Relaxed structures: TaMo3Se7Te

Hydrostatic pressure was applied to TaMo3Se7Te. The atoms and the lattice relaxed at each pressure.

TaMo3Se7Te (P3m1), relaxed in BEEF-vdW (VASP):
{"group": "P3m1", "cell": {"a": 3.402, "c": 27.686}, "sites": [["Mo", "1a", 0, 0, 0.875], ["Mo", "1c", "2/3", "1/3", 0.1198], ["Mo", "1c", "2/3", "1/3", 0.6254], ["Se", "1a", 0, 0, 0.0607], ["Se", "1a", 0, 0, 0.5657], ["Se", "1a", 0, 0, 0.6852], ["Se", "1c", "2/3", "1/3", 0.3149], ["Se", "1c", "2/3", "1/3", 0.4383], ["Se", "1c", "2/3", "1/3", 0.8153], ["Se", "1c", "2/3", "1/3", 0.9347], ["Ta", "1a", 0, 0, 0.3767], ["Te", "1a", 0, 0, 0.1882]]}

TaMo3Se7Te (P3m1), relaxed in optB88-vdW (CP2K):
{"group": "P3m1", "cell": {"a": 3.417, "c": 26.599}, "sites": [["Mo", "1a", 0, 0, 0.8731], ["Mo", "1c", "2/3", "1/3", 0.1167], ["Mo", "1c", "2/3", "1/3", 0.627], ["Se", "1a", 0, 0, 0.0554], ["Se", "1a", 0, 0, 0.5647], ["Se", "1a", 0, 0, 0.6892], ["Se", "1c", "2/3", "1/3", 0.3158], ["Se", "1c", "2/3", "1/3", 0.4436], ["Se", "1c", "2/3", "1/3", 0.8109], ["Se", "1c", "2/3", "1/3", 0.9353], ["Ta", "1a", 0, 0, 0.3797], ["Te", "1a", 0, 0, 0.1885]]}

TaMo3Se7Te (P3m1), at 1.5 GPa, relaxed in r2SCAN+D3(BJ) (our DFT code):
{"group": "P3m1", "cell": {"a": 3.351, "c": 25.598}, "sites": [["Mo", "1a", 0, 0, 0.8733], ["Mo", "1c", "2/3", "1/3", 0.1168], ["Mo", "1c", "2/3", "1/3", 0.6272], ["Se", "1a", 0, 0, 0.0539], ["Se", "1a", 0, 0, 0.5633], ["Se", "1a", 0, 0, 0.691], ["Se", "1c", "2/3", "1/3", 0.3134], ["Se", "1c", "2/3", "1/3", 0.4451], ["Se", "1c", "2/3", "1/3", 0.8094], ["Se", "1c", "2/3", "1/3", 0.9371], ["Ta", "1a", 0, 0, 0.3793], ["Te", "1a", 0, 0, 0.1902]]}

TaMo3Se7Te (P3m1), at 1.5 GPa, relaxed in rVV10 (our DFT code):
{"group": "P3m1", "cell": {"a": 3.404, "c": 25.864}, "sites": [["Mo", "1a", 0, 0, 0.873], ["Mo", "1c", "2/3", "1/3", 0.1166], ["Mo", "1c", "2/3", "1/3", 0.6273], ["Se", "1a", 0, 0, 0.0532], ["Se", "1a", 0, 0, 0.5629], ["Se", "1a", 0, 0, 0.6916], ["Se", "1c", "2/3", "1/3", 0.3131], ["Se", "1c", "2/3", "1/3", 0.446], ["Se", "1c", "2/3", "1/3", 0.8086], ["Se", "1c", "2/3", "1/3", 0.9373], ["Ta", "1a", 0, 0, 0.3796], ["Te", "1a", 0, 0, 0.1906]]}

TaMo3Se7Te (P3m1), at 1.5 GPa, relaxed in BEEF-vdW (VASP):
{"group": "P3m1", "cell": {"a": 3.381, "c": 26.352}, "sites": [["Mo", "1a", 0, 0, 0.8734], ["Mo", "1c", "2/3", "1/3", 0.1174], ["Mo", "1c", "2/3", "1/3", 0.6269], ["Se", "1a", 0, 0, 0.0553], ["Se", "1a", 0, 0, 0.5641], ["Se", "1a", 0, 0, 0.6897], ["Se", "1c", "2/3", "1/3", 0.3141], ["Se", "1c", "2/3", "1/3", 0.4439], ["Se", "1c", "2/3", "1/3", 0.8105], ["Se", "1c", "2/3", "1/3", 0.9362], ["Ta", "1a", 0, 0, 0.3791], ["Te", "1a", 0, 0, 0.1894]]}

TaMo3Se7Te (P3m1), at 1.5 GPa, relaxed in HSE06+D3(BJ) (our DFT code):
{"group": "P3m1", "cell": {"a": 3.283, "c": 24.757}, "sites": [["Mo", "1a", 0, 0, 0.8735], ["Mo", "1c", "2/3", "1/3", 0.1171], ["Mo", "1c", "2/3", "1/3", 0.6272], ["Se", "1a", 0, 0, 0.0522], ["Se", "1a", 0, 0, 0.5612], ["Se", "1a", 0, 0, 0.6931], ["Se", "1c", "2/3", "1/3", 0.3103], ["Se", "1c", "2/3", "1/3", 0.4471], ["Se", "1c", "2/3", "1/3", 0.8075], ["Se", "1c", "2/3", "1/3", 0.9394], ["Ta", "1a", 0, 0, 0.3787], ["Te", "1a", 0, 0, 0.1929]]}

TaMo3Se7Te (P3m1), at 1.5 GPa, relaxed in optB88-vdW (CP2K):
{"group": "P3m1", "cell": {"a": 3.398, "c": 26.005}, "sites": [["Mo", "1a", 0, 0, 0.873], ["Mo", "1c", "2/3", "1/3", 0.1164], ["Mo", "1c", "2/3", "1/3", 0.6272], ["Se", "1a", 0, 0, 0.0537], ["Se", "1a", 0, 0, 0.5634], ["Se", "1a", 0, 0, 0.6908], ["Se", "1c", "2/3", "1/3", 0.3144], ["Se", "1c", "2/3", "1/3", 0.4452], ["Se", "1c", "2/3", "1/3", 0.8093], ["Se", "1c", "2/3", "1/3", 0.9366], ["Ta", "1a", 0, 0, 0.3799], ["Te", "1a", 0, 0, 0.19]]}

TaMo3Se7Te (P3m1), at 3 GPa, relaxed in r2SCAN+D3(BJ) (our DFT code):
{"group": "P3m1", "cell": {"a": 3.334, "c": 25.236}, "sites": [["Mo", "1a", 0, 0, 0.8732], ["Mo", "1c", "2/3", "1/3", 0.1166], ["Mo", "1c", "2/3", "1/3", 0.6273], ["Se", "1a", 0, 0, 0.0528], ["Se", "1a", 0, 0, 0.5625], ["Se", "1a", 0, 0, 0.6921], ["Se", "1c", "2/3", "1/3", 0.3124], ["Se", "1c", "2/3", "1/3", 0.4462], ["Se", "1c", "2/3", "1/3", 0.8084], ["Se", "1c", "2/3", "1/3", 0.9379], ["Ta", "1a", 0, 0, 0.3793], ["Te", "1a", 0, 0, 0.1912]]}

TaMo3Se7Te (P3m1), at 3 GPa, relaxed in rVV10 (our DFT code):
{"group": "P3m1", "cell": {"a": 3.385, "c": 25.516}, "sites": [["Mo", "1a", 0, 0, 0.873], ["Mo", "1c", "2/3", "1/3", 0.1166], ["Mo", "1c", "2/3", "1/3", 0.6274], ["Se", "1a", 0, 0, 0.0522], ["Se", "1a", 0, 0, 0.562], ["Se", "1a", 0, 0, 0.6926], ["Se", "1c", "2/3", "1/3", 0.3122], ["Se", "1c", "2/3", "1/3", 0.4469], ["Se", "1c", "2/3", "1/3", 0.8076], ["Se", "1c", "2/3", "1/3", 0.9382], ["Ta", "1a", 0, 0, 0.3796], ["Te", "1a", 0, 0, 0.1917]]}

TaMo3Se7Te (P3m1), at 3 GPa, relaxed in BEEF-vdW (VASP):
{"group": "P3m1", "cell": {"a": 3.362, "c": 25.838}, "sites": [["Mo", "1a", 0, 0, 0.8732], ["Mo", "1c", "2/3", "1/3", 0.117], ["Mo", "1c", "2/3", "1/3", 0.6272], ["Se", "1a", 0, 0, 0.0537], ["Se", "1a", 0, 0, 0.563], ["Se", "1a", 0, 0, 0.6913], ["Se", "1c", "2/3", "1/3", 0.313], ["Se", "1c", "2/3", "1/3", 0.4455], ["Se", "1c", "2/3", "1/3", 0.809], ["Se", "1c", "2/3", "1/3", 0.9373], ["Ta", "1a", 0, 0, 0.3793], ["Te", "1a", 0, 0, 0.1906]]}

TaMo3Se7Te (P3m1), at 3 GPa, relaxed in HSE06+D3(BJ) (our DFT code):
{"group": "P3m1", "cell": {"a": 3.267, "c": 24.517}, "sites": [["Mo", "1a", 0, 0, 0.8734], ["Mo", "1c", "2/3", "1/3", 0.1169], ["Mo", "1c", "2/3", "1/3", 0.6273], ["Se", "1a", 0, 0, 0.0513], ["Se", "1a", 0, 0, 0.5605], ["Se", "1a", 0, 0, 0.6939], ["Se", "1c", "2/3", "1/3", 0.3097], ["Se", "1c", "2/3", "1/3", 0.448], ["Se", "1c", "2/3", "1/3", 0.8067], ["Se", "1c", "2/3", "1/3", 0.9399], ["Ta", "1a", 0, 0, 0.3788], ["Te", "1a", 0, 0, 0.1936]]}

TaMo3Se7Te (P3m1), at 3 GPa, relaxed in optB88-vdW (CP2K):
{"group": "P3m1", "cell": {"a": 3.38, "c": 25.602}, "sites": [["Mo", "1a", 0, 0, 0.8728], ["Mo", "1c", "2/3", "1/3", 0.1163], ["Mo", "1c", "2/3", "1/3", 0.6273], ["Se", "1a", 0, 0, 0.0526], ["Se", "1a", 0, 0, 0.5625], ["Se", "1a", 0, 0, 0.692], ["Se", "1c", "2/3", "1/3", 0.3134], ["Se", "1c", "2/3", "1/3", 0.4464], ["Se", "1c", "2/3", "1/3", 0.808], ["Se", "1c", "2/3", "1/3", 0.9375], ["Ta", "1a", 0, 0, 0.38], ["Te", "1a", 0, 0, 0.1911]]}

TaMo3Se7Te (P3m1), at 4.5 GPa, relaxed in r2SCAN+D3(BJ) (our DFT code):
{"group": "P3m1", "cell": {"a": 3.319, "c": 24.95}, "sites": [["Mo", "1a", 0, 0, 0.8731], ["Mo", "1c", "2/3", "1/3", 0.1166], ["Mo", "1c", "2/3", "1/3", 0.6274], ["Se", "1a", 0, 0, 0.052], ["Se", "1a", 0, 0, 0.5617], ["Se", "1a", 0, 0, 0.6929], ["Se", "1c", "2/3", "1/3", 0.3117], ["Se", "1c", "2/3", "1/3", 0.4471], ["Se", "1c", "2/3", "1/3", 0.8075], ["Se", "1c", "2/3", "1/3", 0.9386], ["Ta", "1a", 0, 0, 0.3794], ["Te", "1a", 0, 0, 0.1921]]}

TaMo3Se7Te (P3m1), at 4.5 GPa, relaxed in rVV10 (our DFT code):
{"group": "P3m1", "cell": {"a": 3.368, "c": 25.247}, "sites": [["Mo", "1a", 0, 0, 0.8729], ["Mo", "1c", "2/3", "1/3", 0.1165], ["Mo", "1c", "2/3", "1/3", 0.6275], ["Se", "1a", 0, 0, 0.0514], ["Se", "1a", 0, 0, 0.5613], ["Se", "1a", 0, 0, 0.6934], ["Se", "1c", "2/3", "1/3", 0.3114], ["Se", "1c", "2/3", "1/3", 0.4478], ["Se", "1c", "2/3", "1/3", 0.8068], ["Se", "1c", "2/3", "1/3", 0.9389], ["Ta", "1a", 0, 0, 0.3796], ["Te", "1a", 0, 0, 0.1924]]}

TaMo3Se7Te (P3m1), at 4.5 GPa, relaxed in BEEF-vdW (VASP):
{"group": "P3m1", "cell": {"a": 3.345, "c": 25.483}, "sites": [["Mo", "1a", 0, 0, 0.8731], ["Mo", "1c", "2/3", "1/3", 0.1169], ["Mo", "1c", "2/3", "1/3", 0.6272], ["Se", "1a", 0, 0, 0.0527], ["Se", "1a", 0, 0, 0.5621], ["Se", "1a", 0, 0, 0.6923], ["Se", "1c", "2/3", "1/3", 0.312], ["Se", "1c", "2/3", "1/3", 0.4466], ["Se", "1c", "2/3", "1/3", 0.808], ["Se", "1c", "2/3", "1/3", 0.9381], ["Ta", "1a", 0, 0, 0.3794], ["Te", "1a", 0, 0, 0.1916]]}

TaMo3Se7Te (P3m1), at 4.5 GPa, relaxed in HSE06+D3(BJ) (our DFT code):
{"group": "P3m1", "cell": {"a": 3.253, "c": 24.317}, "sites": [["Mo", "1a", 0, 0, 0.8734], ["Mo", "1c", "2/3", "1/3", 0.1168], ["Mo", "1c", "2/3", "1/3", 0.6273], ["Se", "1a", 0, 0, 0.0506], ["Se", "1a", 0, 0, 0.56], ["Se", "1a", 0, 0, 0.6945], ["Se", "1c", "2/3", "1/3", 0.3091], ["Se", "1c", "2/3", "1/3", 0.4487], ["Se", "1c", "2/3", "1/3", 0.806], ["Se", "1c", "2/3", "1/3", 0.9405], ["Ta", "1a", 0, 0, 0.3789], ["Te", "1a", 0, 0, 0.1941]]}

TaMo3Se7Te (P3m1), at 4.5 GPa, relaxed in optB88-vdW (CP2K):
{"group": "P3m1", "cell": {"a": 3.363, "c": 25.3}, "sites": [["Mo", "1a", 0, 0, 0.8728], ["Mo", "1c", "2/3", "1/3", 0.1162], ["Mo", "1c", "2/3", "1/3", 0.6274], ["Se", "1a", 0, 0, 0.0517], ["Se", "1a", 0, 0, 0.5617], ["Se", "1a", 0, 0, 0.6928], ["Se", "1c", "2/3", "1/3", 0.3126], ["Se", "1c", "2/3", "1/3", 0.4473], ["Se", "1c", "2/3", "1/3", 0.8072], ["Se", "1c", "2/3", "1/3", 0.9382], ["Ta", "1a", 0, 0, 0.38], ["Te", "1a", 0, 0, 0.192]]}
